TlCrO3 (Pnma)

The starting structure is Materials Project mp-1105306.

VASP relaxed the atoms and the lattice in PBE+U, with PBE PAW potentials (O, Cr_pv, Tl_d), a 520 eV cutoff, Gaussian smearing of 0.05 eV, U = 3.7 eV on Cr d and 4×3×4 k-points along the computed cell's own vectors. r2SCAN was run once at that geometry, with no U, from the same starting spins. Its potential for Cr has the 3p shell in the core. The spins are collinear and spin–orbit coupling is left out, so no moment has an orbital part. An atom's moment is the part within a sphere round it, so the atoms' moments needn't add up to the cell's. In a test, such moments on V to Ni lay typically 0.2 to 0.4 μB from measured ordered moments. In a test, a search of spin orders like the one below ended with antiparallel spins for three in four known antiferromagnets, and with parallel ones for seven in eight ferromagnets.

Computing times, on virtual CPUs of a shared Intel Xeon server
Method | k-points | Work | Runs | Total CPU time
PBE+U (VASP) | 4×3×4 | 1 cell of 20 atoms, relaxed | 6 | 97 min
r2SCAN (VASP) | 4×3×4 | 1 cell of 20 atoms, fixed geometry | 1 | 38 min
A total includes any relaxation, mostly from another method's geometry, and further runs for band edges, spin states, other properties or references, whose cells and meshes can differ.

The PBE+U formation energy is against the pure elements, each relaxed by the same method but with no U on Cr. It includes the fitted corrections of Wang et al. (2021) that the Materials Project uses: −0.687 eV for each O and −1.999 eV for each Cr. In a test on known compounds, such values lay typically 0.05 eV per atom from measured enthalpies, and over 0.18 in one case of ten. It doesn't show whether the crystal is stable against other compounds.

The crystal is orthorhombic (Pnma). Its 20-atom cell in extended XYZ format, in Å:
20
Lattice="5.519 0 0 0 7.8197 0 0 0 5.4009" pbc="T T T"
O 5.248 1.955 2.112
O 2.488 1.955 0.588
O 0.271 5.865 3.289
O 3.031 5.865 4.813
O 4.407 0.461 4.326
O 1.647 3.449 3.775
O 1.112 4.37 1.075
O 3.872 7.359 1.625
O 1.112 7.359 1.075
O 3.872 4.37 1.625
O 4.407 3.449 4.326
O 1.647 0.461 3.775
Cr 2.759 0 0
Cr 0 3.91 2.7
Cr 2.759 3.91 0
Cr 0 0 2.7
Tl 3.025 1.955 2.787
Tl 0.266 1.955 5.314
Tl 2.494 5.865 2.614
Tl 5.253 5.865 0.087

Spin moments in μB, in the same order of atoms:
PBE+U: 0.00 0.00 0.00 0.00 0.00 0.00 0.00 0.00 0.00 0.00 0.00 0.00 2.92 2.92 −2.92 −2.92 0.00 0.00 0.00 0.00
r2SCAN: 0.00 0.00 0.00 0.00 0.00 0.00 0.00 0.00 0.00 0.00 0.00 0.00 2.83 2.83 −2.83 −2.83 0.00 0.00 0.00 0.00

Net spin moment of the 20-atom cell: PBE+U gives 0.00 μB, r2SCAN gives 0.00 μB
Formation energy: PBE+U gives −1.685 eV/atom
Volume: PBE+U gives 11.65 Å³ per atom

In PBE+U the state given has antiparallel spins that cancel, and a gap at the computed k-points. Its spins started with sizes of 4 μB on Cr. The crystal was first relaxed from a start with parallel spins, and two other patterns of signs were then tried at that geometry. The lower lay 8 meV per atom of Cr below the first state, so it was relaxed in its turn and is the one given. The first had parallel spins, with a net moment of 12.00 μB for this cell. So small a difference leaves the true order open. The relaxation kept the symmetry of the atoms and their starting spins. Any distortions of under 0.02 Å were then averaged out.

The measured ordered moment of Cr is 2.46 μB at 2 K (Ding et al., 2018; it includes the orbital moment), while PBE+U gives 2.92 μB.